Relaxed structures: Hf2Zr4CN5

In Hf2Zr4CN5, every N atom was replaced by B, O, P or S. Each began in the structure of Hf2Zr4CN5, and the atoms and the lattice relaxed within its symmetry.

Hf2Zr4CO5 (P3m1), held on the lattice of Hf2Zr4CN5, relaxed in PBEsol (VASP):
{"group": "P3m1", "cell": {"a": 3.222, "c": 15.765}, "sites": [["C", "1a", 0, 0, 0.3318], ["Hf", "1a", 0, 0, 0.5875], ["Hf", "1b", "1/3", "2/3", 0.2553], ["O", "1a", 0, 0, 0.832], ["O", "1b", "1/3", "2/3", 0.5113], ["O", "1b", "1/3", "2/3", 0.9951], ["O", "1c", "2/3", "1/3", 0.1686], ["O", "1c", "2/3", "1/3", 0.6615], ["Zr", "1a", 0, 0, 0.0798], ["Zr", "1b", "1/3", "2/3", 0.7485], ["Zr", "1c", "2/3", "1/3", 0.4144], ["Zr", "1c", "2/3", "1/3", 0.9143]]}
